Relaxed structures: Cd2As2O7

In Cd2As2O7, every Cd atom was replaced by Mg, Ca, Cu or Zn. Each began in the structure of Cd2As2O7, and the atoms and the lattice relaxed within its symmetry.

Mg2As2O7 (C2/m), held on the lattice of Cd2As2O7, relaxed in PBEsol (VASP):
{"group": "C2/m", "cell": {"a": 6.983, "b": 9.098, "c": 4.906, "beta": 101.56}, "sites": [["As", "4i", 0.2299, 0, 0.9018], ["Mg", "4h", 0, 0.3154, 0.5], ["O", "2a", 0, 0, 0], ["O", "4i", 0.1083, 0.5, 0.7809], ["O", "8j", 0.2342, 0.1567, 0.7075]]}
